MoAg2Cu (I4/mmm)

This crystal was derived from MoRh2Cu (I4/mmm) by replacing Rh by Ag.

Method
We optimised the atoms and lattice with plane-wave PBEsol in our DFT code, keeping the symmetry. For comparison we relaxed it with the hybrid HSE06 (our DFT code).

Computing times, on virtual CPUs of a shared AMD EPYC server
Method | k-points | One run
PBEsol (our DFT code) | 12×12×12 | 43 s on 1 CPU
r2SCAN (our DFT code) | 12×12×12 | 40 s on 1 CPU
r2SCAN-L (VASP) | 12×12×12 | not given
HSE06 (our DFT code) | 10×10×10 | 47 s on 8 CPUs
One run is the wall time to compute the 4-atom cell from scratch, at fixed geometry with those k-points, plus any analysis of its bands, orbitals and charges, which differs between methods.

The plasma energy is the unscreened one, from the bands' slopes on the Fermi surface, which was sampled on a fine grid of its own, and not on the k-mesh. It is not the plasmon's energy, which is shifted by transitions between bands. Among metals that have been measured, Drude fits to optical data mostly come within 10% of such values for simple and noble metals. They are up to about 40% lower for transition metals and their compounds, and lower still for strongly correlated ones. The mean over directions is a root mean square. The product ρλ of resistivity and mean free path follows from the Fermi surface alone, which was sampled on a fine grid of its own, and not on the k-mesh. It assumes one mean free path λ for all electrons, and gives neither ρ nor λ by itself. The smaller it is, the less resistivity a thin film's or wire's surfaces add. As a guide to real films it is rough: among metals that have been measured, fits to resistivity against thickness match it for some, and are larger for most, at times tenfold. The mean over directions is a harmonic one. HSE06 tends to make a metal's bands too wide and its moments too large, so a GGA is often nearer to measurement.

Structure
The crystal is tetragonal (I4/mmm). Its primitive cell in JSON:
{"lattice_angstrom": [[-1.9842, 1.9842, 3.8245], [1.9842, -1.9842, 3.8245], [1.9842, 1.9842, -3.8245]], "species": ["Cu", "Mo", "Ag", "Ag"], "fractional": [[0.5, 0.5, 0.0], [0.0, 0.0, 0.0], [0.75, 0.25, 0.5], [0.25, 0.75, 0.5]]}

Stability
At 0 K, r2SCAN in our DFT code finds no imaginary vibration at the zone centre. In PBEsol it is unstable against its elements.

Properties
Method | Formation energy (eV/atom) | Volume per atom (Å³) | Drude plasma energy (mean over directions), in eV | Resistivity times mean free path, ρλ (mean over directions), in 10⁻¹⁶ Ω m²
PBEsol | 0.630 | 15.06 | 3.25 | 13.08
HSE06 | 0.812 | 15.53 | n/a | n/a

It has no band gap in PBEsol, and the states at the Fermi level are mainly Mo d. It has none in HSE06 either.